Relaxed structures: InGaSSe

Sheets with different numbers of (0001) layers were taken from layered InGaSSe, stacked as in the bulk. Indices refer to the conventional cell of the ordered crystal (P63mc). Each sheet stands free in vacuum, and its atoms and in-plane lattice relaxed.

InGaSSe (P63mc), relaxed in r2SCAN+D3(BJ) (VASP):
{"group": "P6_3mc", "cell": {"a": 3.804, "c": 16.245}, "sites": [["Ga", "2b", "1/3", "2/3", 0.3317], ["In", "2b", "1/3", "2/3", 0.1707], ["S", "2b", "1/3", "2/3", 0.5962], ["Se", "2b", "1/3", "2/3", 0.9014]]}

InGaSSe (P63mc), relaxed in rev-vdW-DF2 (Quantum ESPRESSO):
{"group": "P6_3mc", "cell": {"a": 3.833, "c": 16.235}, "sites": [["Ga", "2b", "1/3", "2/3", 0.3321], ["In", "2b", "1/3", "2/3", 0.1701], ["S", "2b", "1/3", "2/3", 0.5944], ["Se", "2b", "1/3", "2/3", 0.9035]]}

InGaSSe (P63mc), relaxed in LDA (GPAW):
{"group": "P6_3mc", "cell": {"a": 3.76, "c": 15.834}, "sites": [["Ga", "2b", "1/3", "2/3", 0.3323], ["In", "2b", "1/3", "2/3", 0.1697], ["S", "2b", "1/3", "2/3", 0.593], ["Se", "2b", "1/3", "2/3", 0.905]]}

A sheet of InGaSSe (P63mc), 1 layer, relaxed in r2SCAN+D3(BJ) (VASP):
4
Lattice="3.8035 0 0 -1.9017 3.2939 0 0 0 18.025" pbc="T T F"
S 0 2.196 6.53
In 1.902 1.098 7.737
Ga 1.902 1.098 10.354
Se 0 2.196 11.5

A sheet of InGaSSe (P63mc), 1 layer, relaxed in rev-vdW-DF2 (Quantum ESPRESSO):
4
Lattice="3.8273 0 0 -1.9136 3.3145 0 0 0 18.025" pbc="T T F"
S 0 2.21 6.506
In 1.914 1.105 7.728
Ga 1.914 1.105 10.359
Se 0 2.21 11.529

A sheet of InGaSSe (P63mc), 1 layer, relaxed in LDA (GPAW):
4
Lattice="3.7521 0 0 -1.876 3.2494 0 0 0 18.025" pbc="T T F"
S 0 2.166 6.548
In 1.876 1.083 7.756
Ga 1.876 1.083 10.328
Se 0 2.166 11.489

A sheet of InGaSSe (P63mc), 2 layers, relaxed in r2SCAN+D3(BJ) (VASP):
8
Lattice="3.8044 0 0 -1.9022 3.2947 0 0 0 26.1436" pbc="T T F"
S 0 2.196 6.507
In 1.902 1.098 7.714
Ga 1.902 1.098 10.331
Se 0 2.196 11.473
S 1.902 1.098 14.675
In 0 2.196 15.879
Ga 0 2.196 18.496
Se 1.902 1.098 19.64

A sheet of InGaSSe (P63mc), 2 layers, relaxed in rev-vdW-DF2 (Quantum ESPRESSO):
8
Lattice="3.8332 0 0 -1.9166 3.3196 0 0 0 26.1436" pbc="T T F"
S 0 2.213 6.492
In 1.917 1.107 7.711
Ga 1.917 1.107 10.343
Se 0 2.213 11.51
S 1.917 1.107 14.642
In 0 2.213 15.863
Ga 0 2.213 18.494
Se 1.917 1.107 19.661

A sheet of InGaSSe (P63mc), 2 layers, relaxed in LDA (GPAW):
8
Lattice="3.7561 0 0 -1.8781 3.2529 0 0 0 26.1436" pbc="T T F"
S 0 2.169 6.645
In 1.878 1.084 7.85
Ga 1.878 1.084 10.421
Se 0 2.169 11.582
S 1.878 1.084 14.572
In 0 2.169 15.781
Ga 0 2.169 18.353
Se 1.878 1.084 19.513
